Relaxed structures: MoC

Biaxial strain was applied to MoC in the (0001) plane. Positive strain is tensile. The atoms and the rest of the lattice relaxed, so that the only stress is the imposed one.

MoC (P-6m2), relaxed in LDA (Quantum ESPRESSO):
{"group": "P-6m2", "cell": {"a": 2.876, "c": 2.791}, "sites": [["C", "1b", 0, 0, 0.5], ["Mo", "1e", "2/3", "1/3", 0]]}

MoC (P-6m2), relaxed in mBEEF (VASP):
{"group": "P-6m2", "cell": {"a": 2.897, "c": 2.805}, "sites": [["C", "1b", 0, 0, 0.5], ["Mo", "1e", "2/3", "1/3", 0]]}

MoC (P-6m2), relaxed in SCAN (GPAW):
{"group": "P-6m2", "cell": {"a": 2.903, "c": 2.814}, "sites": [["C", "1b", 0, 0, 0.5], ["Mo", "1e", "2/3", "1/3", 0]]}

MoC (P-6m2), -0.75% biaxial strain in the (0001) plane, relaxed in r2SCAN (our DFT code):
{"group": "P-6m2", "cell": {"a": 2.889, "c": 2.826}, "sites": [["C", "1b", 0, 0, 0.5], ["Mo", "1e", "2/3", "1/3", 0]]}

MoC (P-6m2), -0.75% biaxial strain in the (0001) plane, relaxed in PBEsol (ABINIT):
{"group": "P-6m2", "cell": {"a": 2.871, "c": 2.816}, "sites": [["C", "1b", 0, 0, 0.5], ["Mo", "1e", "2/3", "1/3", 0]]}

MoC (P-6m2), -0.75% biaxial strain in the (0001) plane, relaxed in LDA (Quantum ESPRESSO):
{"group": "P-6m2", "cell": {"a": 2.854, "c": 2.8}, "sites": [["C", "1b", 0, 0, 0.5], ["Mo", "1e", "2/3", "1/3", 0]]}

MoC (P-6m2), -0.75% biaxial strain in the (0001) plane, relaxed in mBEEF (VASP):
{"group": "P-6m2", "cell": {"a": 2.876, "c": 2.813}, "sites": [["C", "1b", 0, 0, 0.5], ["Mo", "1e", "2/3", "1/3", 0]]}

MoC (P-6m2), -0.75% biaxial strain in the (0001) plane, relaxed in SCAN (GPAW):
{"group": "P-6m2", "cell": {"a": 2.881, "c": 2.822}, "sites": [["C", "1b", 0, 0, 0.5], ["Mo", "1e", "2/3", "1/3", 0]]}

MoC (P-6m2), +0.75% biaxial strain in the (0001) plane, relaxed in r2SCAN (our DFT code):
{"group": "P-6m2", "cell": {"a": 2.933, "c": 2.809}, "sites": [["C", "1b", 0, 0, 0.5], ["Mo", "1e", "2/3", "1/3", 0]]}

MoC (P-6m2), +0.75% biaxial strain in the (0001) plane, relaxed in PBEsol (ABINIT):
{"group": "P-6m2", "cell": {"a": 2.914, "c": 2.8}, "sites": [["C", "1b", 0, 0, 0.5], ["Mo", "1e", "2/3", "1/3", 0]]}

MoC (P-6m2), +0.75% biaxial strain in the (0001) plane, relaxed in LDA (Quantum ESPRESSO):
{"group": "P-6m2", "cell": {"a": 2.897, "c": 2.783}, "sites": [["C", "1b", 0, 0, 0.5], ["Mo", "1e", "2/3", "1/3", 0]]}

MoC (P-6m2), +0.75% biaxial strain in the (0001) plane, relaxed in mBEEF (VASP):
{"group": "P-6m2", "cell": {"a": 2.919, "c": 2.796}, "sites": [["C", "1b", 0, 0, 0.5], ["Mo", "1e", "2/3", "1/3", 0]]}

MoC (P-6m2), +0.75% biaxial strain in the (0001) plane, relaxed in SCAN (GPAW):
{"group": "P-6m2", "cell": {"a": 2.925, "c": 2.806}, "sites": [["C", "1b", 0, 0, 0.5], ["Mo", "1e", "2/3", "1/3", 0]]}

MoC (P-6m2), +1.5% biaxial strain in the (0001) plane, relaxed in r2SCAN (our DFT code):
{"group": "P-6m2", "cell": {"a": 2.954, "c": 2.802}, "sites": [["C", "1b", 0, 0, 0.5], ["Mo", "1e", "2/3", "1/3", 0]]}

MoC (P-6m2), +1.5% biaxial strain in the (0001) plane, relaxed in PBEsol (ABINIT):
{"group": "P-6m2", "cell": {"a": 2.936, "c": 2.791}, "sites": [["C", "1b", 0, 0, 0.5], ["Mo", "1e", "2/3", "1/3", 0]]}

MoC (P-6m2), +1.5% biaxial strain in the (0001) plane, relaxed in LDA (Quantum ESPRESSO):
{"group": "P-6m2", "cell": {"a": 2.919, "c": 2.775}, "sites": [["C", "1b", 0, 0, 0.5], ["Mo", "1e", "2/3", "1/3", 0]]}

MoC (P-6m2), +1.5% biaxial strain in the (0001) plane, relaxed in mBEEF (VASP):
{"group": "P-6m2", "cell": {"a": 2.941, "c": 2.788}, "sites": [["C", "1b", 0, 0, 0.5], ["Mo", "1e", "2/3", "1/3", 0]]}

MoC (P-6m2), +1.5% biaxial strain in the (0001) plane, relaxed in SCAN (GPAW):
{"group": "P-6m2", "cell": {"a": 2.947, "c": 2.798}, "sites": [["C", "1b", 0, 0, 0.5], ["Mo", "1e", "2/3", "1/3", 0]]}

MoC (P-6m2), +1.5% biaxial strain in the (0001) plane, other dimensions held, relaxed in r2SCAN (our DFT code):
{"group": "P-6m2", "cell": {"a": 2.954, "c": 2.818}, "sites": [["C", "1b", 0, 0, 0.5], ["Mo", "1e", "2/3", "1/3", 0]]}

MoC (P-6m2), +1.5% biaxial strain in the (0001) plane, other dimensions held, relaxed in PBEsol (ABINIT):
{"group": "P-6m2", "cell": {"a": 2.936, "c": 2.808}, "sites": [["C", "1b", 0, 0, 0.5], ["Mo", "1e", "2/3", "1/3", 0]]}

MoC (P-6m2), +1.5% biaxial strain in the (0001) plane, other dimensions held, relaxed in LDA (Quantum ESPRESSO):
{"group": "P-6m2", "cell": {"a": 2.919, "c": 2.791}, "sites": [["C", "1b", 0, 0, 0.5], ["Mo", "1e", "2/3", "1/3", 0]]}

MoC (P-6m2), +1.5% biaxial strain in the (0001) plane, other dimensions held, relaxed in mBEEF (VASP):
{"group": "P-6m2", "cell": {"a": 2.941, "c": 2.805}, "sites": [["C", "1b", 0, 0, 0.5], ["Mo", "1e", "2/3", "1/3", 0]]}

MoC (P-6m2), +1.5% biaxial strain in the (0001) plane, other dimensions held, relaxed in SCAN (GPAW):
{"group": "P-6m2", "cell": {"a": 2.947, "c": 2.814}, "sites": [["C", "1b", 0, 0, 0.5], ["Mo", "1e", "2/3", "1/3", 0]]}
